Relaxed structures: UAs2

Films of UAs2 with (010) faces were cut to different thicknesses. Each has the bulk's composition, and bare surfaces. The in-plane lattice was held at the bulk's, and all atoms relaxed.

UAs2 (Pnma), spin-polarized, relaxed in PBEsol:
{"group": "Pnma", "cell": {"a": 7.011, "b": 3.821, "c": 9.248}, "sites": [["As", "4c", 0.0979, 0.25, 0.6723], ["As", "4c", 0.1059, 0.25, 0.0484], ["U", "4c", 0.203, 0.25, 0.3537]]}

UAs2 (Pnma), spin-polarized, relaxed in r2SCAN:
{"group": "Pnma", "cell": {"a": 7.138, "b": 3.901, "c": 9.556}, "sites": [["As", "4c", 0.1027, 0.25, 0.0477], ["As", "4c", 0.1081, 0.25, 0.6684], ["U", "4c", 0.196, 0.25, 0.3554]]}

The (010) surface of UAs2 (Pnma), 3.8 Å film, spin-polarized, relaxed in PBEsol:
12
Lattice="9.2468 0 0 0 7.0111 0 0 0 14.9109" pbc="T T F"
As 1.157 2.814 6.29
As 5.778 2.813 6.289
As 3.466 6.32 6.29
As 8.092 6.319 6.289
U 3.468 1.753 7.457
U 8.091 1.753 7.454
U 1.156 5.258 7.457
U 5.779 5.259 7.454
As 1.155 0.692 8.622
As 5.781 0.691 8.621
As 3.469 4.198 8.622
As 8.09 4.197 8.621

The (010) surface of UAs2 (Pnma), 5.7 Å film, spin-polarized, relaxed in PBEsol:
18
Lattice="9.2468 0 0 0 7.0111 0 0 0 16.8217" pbc="T T F"
As 5.276 2.746 6.133
As 8.594 6.252 6.133
U 7.893 1.889 6.611
U 5.978 5.395 6.611
As 1.405 2.785 6.675
As 3.218 6.291 6.675
As 6.333 0.485 8.411
As 0.786 1.16 8.411
U 3.691 1.692 8.411
As 7.538 3.991 8.411
As 3.838 4.665 8.411
U 0.932 5.197 8.411
As 1.405 2.785 10.147
As 3.218 6.291 10.147
U 7.893 1.889 10.211
U 5.978 5.395 10.211
As 5.276 2.746 10.689
As 8.594 6.252 10.689

The (010) surface of UAs2 (Pnma), 7.6 Å film, spin-polarized, relaxed in PBEsol:
24
Lattice="9.2468 0 0 0 7.0111 0 0 0 18.7326" pbc="T T F"
As 5.078 3.023 6.31
As 8.793 6.528 6.31
As 1.319 2.636 6.583
As 3.305 6.141 6.583
U 7.686 2.106 6.754
U 6.184 5.612 6.754
As 0.557 0.962 8.248
U 3.473 1.532 8.196
As 4.066 4.468 8.248
U 1.151 5.037 8.196
As 6.262 0.648 8.667
As 7.609 4.154 8.667
As 1.638 2.857 10.065
As 2.985 6.363 10.065
U 8.096 1.974 10.537
As 5.181 2.543 10.485
U 5.774 5.479 10.537
As 8.689 6.049 10.485
U 3.063 1.399 11.979
U 1.561 4.905 11.979
As 5.942 0.87 12.149
As 7.928 4.376 12.149
As 0.454 0.483 12.423
As 4.169 3.988 12.423
